Relaxed structures: SiGeO4

Superlattices of SiGeO4 and SnSiO4 were built with (001) interfaces. Each has n planes of Ge and then n of Sn, and n was varied. Each stands free: its atoms and lattice relaxed, so the two kinds of layer share one in-plane lattice. The two pure crystals are given unstrained, in the same structure.

SnSi2GeO8 (P-4m2), 2 + 2 superlattice, unstable to distortion according to a learned potential, relaxed in PBEsol (VASP):
{"group": "P-4m2", "cell": {"a": 5.559, "c": 15.973}, "sites": [["Ge", "2g", 0, 0.5, 0.6161], ["O", "4j", 0, 0.2344, 0.0592], ["O", "4j", 0, 0.2405, 0.557], ["O", "4k", 0.2596, 0.5, 0.6752], ["O", "4k", 0.2655, 0.5, 0.2086], ["Si", "1a", 0, 0, 0], ["Si", "1d", 0, 0, 0.5], ["Si", "2f", 0.5, 0.5, 0.2675], ["Sn", "2g", 0, 0.5, 0.1339]]}
